Mg4PdRh (Cmmm)

Mg4PdRh was built from Mg2Rh (I4/mmm) by replacing 50% of the Rh by Au in an ordered pattern, then replacing Au by Pd.

Method
VASP relaxed the cell in r2SCAN, with PBE PAW potentials (Mg, Rh_pv, Pd), a 450 eV cutoff, Gaussian smearing of 0.1 eV. That geometry also served for the hybrid HSE06 (VASP). A copy was also relaxed with PBEsol (VASP) and the machine-learned potential PET-OMat-S.

Computing times, on virtual CPUs of a shared Intel Xeon server
Method | k-points | One run
r2SCAN (VASP) | 10×10×9 | not given
r2SCAN (GPAW) | 10×10×9 | 3.8 min on 8 CPUs
PBEsol (VASP) | 10×10×9 | not given
HSE06 (VASP) | 8×8×8 | not given
HSE12s (VASP) | 8×8×8 | not given
PET-OMat-S | n/a | under 1 s on 1 CPU
PBEsol+DMFT (w2dynamics) | 8×8×8 | not given
One run is the wall time to compute the 6-atom cell from scratch, at fixed geometry with those k-points, plus any analysis of its bands, orbitals and charges, which differs between methods. HSE06 (VASP) takes its exact exchange from every second k-point along each axis. DMFT's k-points and times are for primitive cells, which can have fewer atoms, and one run covers its bands and all the iterations of its loop.

HSE06 tends to make a metal's bands too wide and its moments too large, so a GGA is often nearer to measurement. The density of states is a broadened average over interpolated bands, and can be 20% or more from the value at the Fermi level itself.

Structure
data_Mg4PdRh
_symmetry_space_group_name_H-M 'Cmmm'
_symmetry_Int_Tables_number 65
_cell_length_a 4.452
_cell_length_b 10.523
_cell_length_c 4.446
_cell_angle_alpha 90
_cell_angle_beta 90
_cell_angle_gamma 90
loop_
_atom_site_label
_atom_site_fract_x
_atom_site_fract_y
_atom_site_fract_z
Mg1 0 0.3578 0
Mg2 0 0.1443 0.5
Pd1 0 0 0
Rh1 0 0.5 0.5

Properties
Property | r2SCAN | HSE06 | PBEsol | PET-OMat-S
Formation energy (eV/atom) | −0.476 | n/a | −0.430 | −0.460
Volume per atom (Å³) | 17.35 | n/a | 17.31 | 17.71
Bulk modulus (GPa) | n/a | n/a | n/a | 61
Density of states at E_F (states/eV per atom) | 0.37 | 0.27 | 0.40 | n/a

It has no band gap in r2SCAN, and the states at the Fermi level are mainly Rh d and Pd d. It has none in HSE06 or HSE12s either. Dynamical mean-field theory (PBEsol+DMFT in w2dynamics; U = 4.5 eV and J = 0.67 eV on Rh d) describes the paramagnet at 600 K. Such results depend on U and J. The paramagnet is a Fermi liquid. It has a mass enhancement of 1.0 and no large unscreened d moment.

Stability
At 0 K, PET-OMat-S finds no imaginary vibration in a supercell of 48 atoms.